Relaxed structures: MoO2

The outermost plane of O on both faces of a (100) film of MoO2 was replaced by S or Se. The film has 12 atoms in its cell. They relaxed, at the in-plane lattice that an earlier step gave it.

A (100) film of MoO2, about 9 Å thick, spin-polarized, relaxed in PBEsol (VASP):
12
Lattice="4.6198 0 0 0 3.1628 0 0 0 21.7278" pbc="T T F"
O 2.929 1.581 6.428
Mo 2.461 0 7.391
O 1.374 1.581 8.241
O 3.747 0 8.771
Mo 0.071 1.581 9.725
O 0.967 0 10.59
O 3.277 1.581 11.137
Mo 2.381 0 12.003
O 1.437 1.581 12.956
O 3.684 0 13.487
Mo 0.151 1.581 14.337
O 0.619 0 15.299

A (100) film of MoO2, about 9 Å thick, with S for the outermost O, spin-polarized, relaxed in PBEsol (VASP):
12
Lattice="4.6198 0 0 0 3.1628 0 0 0 21.882" pbc="T T F"
S 2.989 1.581 5.947
Mo 2.435 0 7.542
O 1.261 1.581 8.193
O 3.737 0 8.881
Mo 0.103 1.581 9.793
O 1.025 0 10.647
O 3.335 1.581 11.235
Mo 2.413 0 12.089
O 1.427 1.581 13.001
O 3.571 0 13.689
Mo 0.125 1.581 14.34
S 0.679 0 15.935

A (100) film of MoO2, about 9 Å thick, with Se for the outermost O, spin-polarized, relaxed in PBEsol (VASP):
12
Lattice="4.6198 0 0 0 3.1628 0 0 0 21.882" pbc="T T F"
Se 2.993 1.581 5.793
Mo 2.428 0 7.555
O 1.252 1.581 8.181
O 3.74 0 8.884
Mo 0.106 1.581 9.792
O 1.03 0 10.649
O 3.34 1.581 11.234
Mo 2.416 0 12.09
O 1.43 1.581 12.998
O 3.562 0 13.701
Mo 0.118 1.581 14.327
Se 0.683 0 16.089
